Relaxed structures: NbWSi3C5

In NbWSi3C5, every W atom was replaced by V, Cr, Mo or Ta. Each began in the structure of NbWSi3C5, and the atoms and the lattice relaxed within its symmetry.

NbVSi3C5 (P3m1), unstable to distortion according to a learned potential, relaxed in r2SCAN (VASP):
{"group": "P3m1", "cell": {"a": 3.128, "c": 13.322}, "sites": [["C", "1a", 0, 0, 0.0421], ["C", "1a", 0, 0, 0.4653], ["C", "1b", "1/3", "2/3", 0.2301], ["C", "1b", "1/3", "2/3", 0.8544], ["C", "1c", "2/3", "1/3", 0.6663], ["Nb", "1b", "1/3", "2/3", 0.3923], ["Si", "1a", 0, 0, 0.1858], ["Si", "1b", "1/3", "2/3", 0.9968], ["Si", "1c", "2/3", "1/3", 0.8081], ["V", "1a", 0, 0, 0.6088]]}

NbCrSi3C5 (P3m1), spin-polarized, relaxed in r2SCAN (VASP):
{"group": "P3m1", "cell": {"a": 3.139, "c": 13.245}, "sites": [["C", "1a", 0, 0, 0.0422], ["C", "1a", 0, 0, 0.4631], ["C", "1b", "1/3", "2/3", 0.2314], ["C", "1b", "1/3", "2/3", 0.8534], ["C", "1c", "2/3", "1/3", 0.6637], ["Cr", "1a", 0, 0, 0.611], ["Nb", "1b", "1/3", "2/3", 0.3949], ["Si", "1a", 0, 0, 0.1867], ["Si", "1b", "1/3", "2/3", 0.9967], ["Si", "1c", "2/3", "1/3", 0.8069]]}

NbMoSi3C5 (P3m1), unstable to distortion according to a learned potential, relaxed in r2SCAN (VASP):
{"group": "P3m1", "cell": {"a": 3.141, "c": 13.52}, "sites": [["C", "1a", 0, 0, 0.0422], ["C", "1a", 0, 0, 0.4602], ["C", "1b", "1/3", "2/3", 0.2272], ["C", "1b", "1/3", "2/3", 0.8573], ["C", "1c", "2/3", "1/3", 0.6731], ["Mo", "1a", 0, 0, 0.606], ["Nb", "1b", "1/3", "2/3", 0.3879], ["Si", "1a", 0, 0, 0.1845], ["Si", "1b", "1/3", "2/3", 0.9985], ["Si", "1c", "2/3", "1/3", 0.8131]]}

NbTaSi3C5 (P3m1), relaxed in r2SCAN (VASP):
{"group": "P3m1", "cell": {"a": 3.179, "c": 13.545}, "sites": [["C", "1a", 0, 0, 0.0429], ["C", "1a", 0, 0, 0.4537], ["C", "1b", "1/3", "2/3", 0.2272], ["C", "1b", "1/3", "2/3", 0.8588], ["C", "1c", "2/3", "1/3", 0.6755], ["Nb", "1b", "1/3", "2/3", 0.3874], ["Si", "1a", 0, 0, 0.1846], ["Si", "1b", "1/3", "2/3", 0.9994], ["Si", "1c", "2/3", "1/3", 0.8146], ["Ta", "1a", 0, 0, 0.6058]]}
